Tetragonal Ge3SSe2 from first principles

This crystal was built from Pb3SSe2 (I4/mmm; itself made from PbSe by substitution) by replacing Pb by Ge.

Method
VASP relaxed the cell in PBEsol, with PBE PAW potentials (S, Ge_d, Se), a 500 eV cutoff, Gaussian smearing of 0.1 eV. A copy was also relaxed with the machine-learned potential PET-OMat-S.

Computing times, on virtual CPUs of a shared server
Method | k-points | One run
PBEsol (VASP) | 11×11×11 | not given
MS2 (GPAW) | 11×11×11 | 30 min on 2 CPUs
HSE06@PBE (GPAW) | 6×6×6 | 12 min on 4 CPUs
PET-OMat-S | n/a | under 1 s on 1 CPU
One run is the wall time to compute the 6-atom cell from scratch, at fixed geometry with those k-points, plus any analysis of its bands, orbitals and charges, which differs between methods.

A machine-learned potential finds that this structure, once disturbed, distorts and gains at least 30 meV per atom. The formation energy's elemental references include the S8 molecule.

Structure
data_Ge3SSe2
_symmetry_space_group_name_H-M 'I4/mmm'
_symmetry_Int_Tables_number 139
_cell_length_a 3.886
_cell_length_b 3.886
_cell_length_c 16.467
_cell_angle_alpha 90
_cell_angle_beta 90
_cell_angle_gamma 90
loop_
_atom_site_label
_atom_site_fract_x
_atom_site_fract_y
_atom_site_fract_z
S1 0 0 0
Se1 0 0 0.3333
Ge1 0 0 0.1616
Ge2 0 0 0.5

Properties
Property | Method and value
Formation energy (eV/atom) | PBEsol gives −0.240, PET-OMat-S gives −0.194
Volume per atom (Å³) | PBEsol gives 20.72, PET-OMat-S gives 21.92
Highest TO phonon at Γ (cm⁻¹) | PET-OMat-S gives 165

Stability
The polar vibrations of monochalcogenides of Ge, Sn or Pb are sensitive to the pseudopotential, the basis and, with a narrow gap or none, the k-mesh. Under one functional, two programs can differ on them by tens of cm⁻¹, and even on whether the cell is stable, so a difference between methods needn't come from the functional. At 0 K, local-orbital PBE in the program CP2K finds it unstable, with imaginary vibration at the zone centre (down to 122i cm⁻¹).